Relaxed structures: CoCuAl2

The amount of Ru in CoCuAl2 was varied, by putting it in place of one Co atom in cells of 32 and 16 atoms. In each cell the atoms and the lattice relaxed.

CoCuAl2 (P4/mmm), spin-polarized, relaxed in PBE (VASP):
{"group": "P4/mmm", "cell": {"a": 2.887, "c": 6.001}, "sites": [["Al", "2h", 0.5, 0.5, 0.2332], ["Co", "1a", 0, 0, 0], ["Cu", "1b", 0, 0, 0.5]]}

CoCuAl2 (P4/mmm), spin-polarized, relaxed in MS2 (GPAW):
{"group": "P4/mmm", "cell": {"a": 2.931, "c": 5.689}, "sites": [["Al", "2h", 0.5, 0.5, 0.2372], ["Co", "1a", 0, 0, 0], ["Cu", "1b", 0, 0, 0.5]]}

Ru substituting for Co in CoCuAl2 (P4/mmm), 12.5% Ru, spin-polarized, relaxed in PBE (VASP):
{"group": "I4/mmm", "cell": {"a": 8.236, "c": 11.918}, "sites": [["Al", "16n", 0, 0.2491, 0.383], ["Al", "16n", 0, 0.2549, 0.118], ["Co", "2b", 0, 0, 0.5], ["Co", "4c", 0, 0.5, 0], ["Co", "8h", 0.2493, 0.2493, 0.5], ["Cu", "4d", 0, 0.5, 0.25], ["Cu", "4e", 0, 0, 0.2476], ["Cu", "8f", 0.25, 0.25, 0.25], ["Ru", "2a", 0, 0, 0]]}

Ru substituting for Co in CoCuAl2 (P4/mmm), 25% Ru, spin-polarized, relaxed in PBE (VASP):
{"group": "I4/mmm", "cell": {"a": 5.837, "c": 11.959}, "sites": [["Al", "16m", 0.2453, 0.2453, 0.3815], ["Co", "2b", 0, 0, 0.5], ["Co", "4c", 0, 0.5, 0], ["Cu", "4d", 0, 0.5, 0.25], ["Cu", "4e", 0, 0, 0.246], ["Ru", "2a", 0, 0, 0]]}

Ru substituting for Co in CoCuAl2 (P4/mmm), 25% Ru, spin-polarized, relaxed in MS2 (GPAW) (doubtful):
{"group": "I4/mmm", "cell": {"a": 5.847, "c": 11.63}, "sites": [["Al", "16m", 0.2453, 0.2453, 0.3803], ["Co", "2b", 0, 0, 0.5], ["Co", "4c", 0, 0.5, 0], ["Cu", "4d", 0, 0.5, 0.25], ["Cu", "4e", 0, 0, 0.2468], ["Ru", "2a", 0, 0, 0]]}
